Ru4Cu3Ag2 (Imm2)

This crystal was modelled from Rh4Cu5 (I4/mmm) by replacing 40% of the Cu by Ag in an ordered pattern, then replacing Rh by Ru.

The geometry is from PBEsol (VASP, 500 eV cutoff) under symmetry constraints. Values from the machine-learned potential PET-OMat-S follow a separate relaxation.

Computing times, on virtual CPUs of a shared Intel Xeon server
Method | k-points | One run
PBEsol (VASP) | 9×9×9 | 2.4 min on 6 CPUs
r2SCAN (VASP) | 9×9×9 | 12 min on 8 CPUs
mBEEF (VASP) | 9×9×9 | 12 min on 8 CPUs
PET-OMat-S | n/a | under 1 s on 1 CPU
One run is the wall time to compute the 9-atom cell from scratch, at fixed geometry with those k-points, plus any analysis of its bands, orbitals and charges, which differs between methods.

The density of states is a broadened average over interpolated bands, and can be 20% or more from the value at the Fermi level itself.

The crystal is orthorhombic (Imm2). Its primitive cell in JSON:
{"lattice_angstrom": [[-4.0085, 3.9361, 1.9153], [4.0085, -3.9361, 1.9153], [4.0085, 3.9361, -1.9153]], "species": ["Ag", "Ag", "Cu", "Cu", "Cu", "Ru", "Ru", "Ru", "Ru"], "fractional": [[0.9958, 0.0, 0.9958], [0.654, 0.0, 0.654], [0.0025, 0.3312, 0.3338], [0.0025, 0.6688, 0.6713], [0.3283, 0.0, 0.3283], [0.3358, 0.3176, 0.6534], [0.6726, 0.6624, 0.335], [0.3358, 0.6824, 0.0183], [0.6726, 0.3376, 0.0102]]}

Method | Formation energy (eV/atom) | Volume per atom (Å³) | Bulk modulus (GPa) | Density of states at E_F (states/eV per atom)
PBEsol | 0.381 | 13.43 | n/a | 0.94
PET-OMat-S | 0.385 | 14.08 | 154 | n/a

It has no band gap in PBEsol, and the states at the Fermi level are mainly Ru d.

At 0 K, PET-OMat-S finds no imaginary vibration in a supercell of 72 atoms. In PBEsol it is unstable against its elements.